Relaxed structures: CaAg2Zn2

Films of CaAg2Zn2 with (100) faces were cut to different thicknesses. Each has the bulk's composition, and bare surfaces. Indices refer to the conventional cell of the ordered crystal (I4/mmm). The in-plane lattice was held at the bulk's, and all atoms relaxed.

CaAg2Zn2 (I4/mmm), relaxed in r2SCAN:
{"group": "I4/mmm", "cell": {"a": 4.17, "c": 23.184}, "sites": [["Ag", "4c", 0, 0.5, 0], ["Ag", "4e", 0, 0, 0.3197], ["Ca", "4e", 0, 0, 0.1249], ["Zn", "4d", 0, 0.5, 0.25], ["Zn", "4e", 0, 0, 0.4296]]}

CaAg2Zn2 (I4/mmm), relaxed in PBEsol:
{"group": "I4/mmm", "cell": {"a": 4.102, "c": 23.286}, "sites": [["Ag", "4c", 0, 0.5, 0], ["Ag", "4e", 0, 0, 0.3203], ["Ca", "4e", 0, 0, 0.1245], ["Zn", "4d", 0, 0.5, 0.25], ["Zn", "4e", 0, 0, 0.4291]]}

The (100) surface of CaAg2Zn2 (I4/mmm), 4.1 Å film, relaxed in r2SCAN:
20
Lattice="23.1847 0 0 0 4.1698 0 0 0 15.0509" pbc="T T F"
Zn 1.573 2.085 5.883
Zn 21.611 2.085 5.883
Ag 0 0 6.134
Ag 4.135 2.085 6.316
Ag 19.05 2.085 6.316
Zn 5.707 0 6.774
Zn 17.478 0 6.774
Ag 11.592 0 6.955
Ca 8.95 2.085 7.056
Ca 14.235 2.085 7.056
Ca 2.643 0 7.995
Ca 20.542 0 7.995
Ag 0 2.085 8.096
Zn 5.886 2.085 8.277
Zn 17.299 2.085 8.277
Ag 7.457 0 8.735
Ag 15.727 0 8.735
Ag 11.592 2.085 8.917
Zn 10.019 0 9.168
Zn 13.166 0 9.168

The (100) surface of CaAg2Zn2 (I4/mmm), 4.1 Å film, relaxed in PBEsol:
20
Lattice="23.2862 0 0 0 4.1017 0 0 0 15.0509" pbc="T T F"
Zn 1.599 2.051 5.89
Zn 21.687 2.051 5.89
Ag 0 0 6.168
Ag 4.134 2.051 6.355
Ag 19.152 2.051 6.355
Zn 5.711 0 6.77
Zn 17.576 0 6.77
Ag 11.643 0 6.961
Ca 9.022 2.051 7.049
Ca 14.265 2.051 7.049
Ca 2.621 0 8.002
Ca 20.665 0 8.002
Ag 0 2.051 8.09
Zn 5.933 2.051 8.281
Zn 17.354 2.051 8.281
Ag 7.509 0 8.696
Ag 15.778 0 8.696
Ag 11.643 2.051 8.883
Zn 10.044 0 9.161
Zn 13.242 0 9.161

The (100) surface of CaAg2Zn2 (I4/mmm), 6.2 Å film, relaxed in r2SCAN:
30
Lattice="23.1847 0 0 0 4.1698 0 0 0 17.1018" pbc="T T F"
Zn 1.56 2.085 6.343
Zn 21.624 2.085 6.343
Ag 11.592 0 6.414
Ag 4.138 2.085 6.514
Ag 19.046 2.085 6.514
Ca 8.809 2.085 6.593
Ca 14.376 2.085 6.593
Ag 0 0 6.686
Zn 5.719 0 6.711
Zn 17.465 0 6.711
Ca 2.842 0 8.551
Ag 7.546 0 8.551
Zn 10.053 0 8.551
Zn 13.132 0 8.551
Ag 15.639 0 8.551
Ca 20.343 0 8.551
Ag 0 2.085 8.551
Zn 5.869 2.085 8.551
Ag 11.592 2.085 8.551
Zn 17.316 2.085 8.551
Ag 0 0 10.415
Zn 5.719 0 10.391
Zn 17.465 0 10.391
Ca 8.809 2.085 10.509
Ca 14.376 2.085 10.509
Ag 4.138 2.085 10.588
Ag 19.046 2.085 10.588
Ag 11.592 0 10.688
Zn 1.56 2.085 10.759
Zn 21.624 2.085 10.759

The (100) surface of CaAg2Zn2 (I4/mmm), 6.2 Å film, relaxed in PBEsol:
30
Lattice="23.2862 0 0 0 4.1017 0 0 0 17.1018" pbc="T T F"
Zn 1.574 2.051 6.355
Zn 21.712 2.051 6.355
Ag 11.643 0 6.452
Ag 4.129 2.051 6.545
Ag 19.157 2.051 6.545
Ca 8.881 2.051 6.62
Ca 14.405 2.051 6.62
Ag 0 0 6.71
Zn 5.716 0 6.739
Zn 17.57 0 6.739
Ca 2.822 0 8.551
Ag 7.571 0 8.551
Zn 10.076 0 8.551
Zn 13.21 0 8.551
Ag 15.715 0 8.551
Ca 20.464 0 8.551
Ag 0 2.051 8.551
Zn 5.88 2.051 8.551
Ag 11.643 2.051 8.551
Zn 17.406 2.051 8.551
Ag 0 0 10.392
Zn 5.716 0 10.362
Zn 17.57 0 10.362
Ca 8.881 2.051 10.482
Ca 14.405 2.051 10.482
Ag 4.129 2.051 10.557
Ag 19.157 2.051 10.557
Ag 11.643 0 10.65
Zn 1.574 2.051 10.747
Zn 21.712 2.051 10.747

The (100) surface of CaAg2Zn2 (I4/mmm), 8.2 Å film, relaxed in r2SCAN:
40
Lattice="23.1847 0 0 0 4.1698 0 0 0 19.1527" pbc="T T F"
Zn 1.672 2.085 6.16
Zn 21.513 2.085 6.16
Ag 4.261 2.085 6.327
Ag 18.924 2.085 6.327
Ag 0 0 6.369
Zn 5.869 0 6.627
Zn 17.316 0 6.627
Ag 11.592 0 6.671
Ca 8.809 2.085 6.735
Ca 14.376 2.085 6.735
Ca 2.921 0 8.309
Ca 20.264 0 8.309
Ag 0 2.085 8.262
Zn 5.838 2.085 8.473
Zn 17.346 2.085 8.473
Ag 7.477 0 8.68
Ag 15.707 0 8.68
Zn 10.002 0 8.758
Zn 13.183 0 8.758
Ag 11.592 2.085 8.877
Ag 0 0 10.276
Zn 1.59 2.085 10.394
Zn 21.594 2.085 10.394
Ag 4.115 2.085 10.473
Ag 19.07 2.085 10.473
Zn 5.754 0 10.68
Zn 17.431 0 10.68
Ca 8.672 2.085 10.844
Ca 14.513 2.085 10.844
Ag 11.592 0 10.891
Ca 2.783 0 12.418
Ca 20.401 0 12.418
Ag 0 2.085 12.481
Zn 5.724 2.085 12.525
Zn 17.461 2.085 12.525
Ag 7.331 0 12.825
Ag 15.853 0 12.825
Ag 11.592 2.085 12.784
Zn 9.92 0 12.992
Zn 13.264 0 12.992

The (100) surface of CaAg2Zn2 (I4/mmm), 8.2 Å film, relaxed in PBEsol:
40
Lattice="23.2862 0 0 0 4.1017 0 0 0 19.1527" pbc="T T F"
Zn 1.696 2.051 6.178
Zn 21.59 2.051 6.178
Ag 0 0 6.376
Ag 4.269 2.051 6.35
Ag 19.017 2.051 6.35
Zn 5.885 0 6.657
Zn 17.401 0 6.657
Ag 11.643 0 6.764
Ca 8.908 2.051 6.8
Ca 14.379 2.051 6.8
Ag 0 2.051 8.239
Ca 2.933 0 8.306
Ca 20.353 0 8.306
Zn 5.86 2.051 8.483
Zn 17.426 2.051 8.483
Ag 7.516 0 8.687
Ag 15.77 0 8.687
Zn 10.031 0 8.824
Zn 13.255 0 8.824
Ag 11.643 2.051 8.93
Ag 0 0 10.223
Zn 1.612 2.051 10.328
Zn 21.675 2.051 10.328
Ag 4.127 2.051 10.466
Ag 19.16 2.051 10.466
Zn 5.783 0 10.67
Zn 17.503 0 10.67
Ca 8.71 2.051 10.847
Ca 14.577 2.051 10.847
Ag 11.643 0 10.913
Ca 2.735 0 12.353
Ca 20.551 0 12.353
Ag 0 2.051 12.389
Zn 5.758 2.051 12.496
Zn 17.529 2.051 12.496
Ag 7.374 0 12.802
Ag 15.912 0 12.802
Ag 11.643 2.051 12.776
Zn 9.947 0 12.974
Zn 13.34 0 12.974
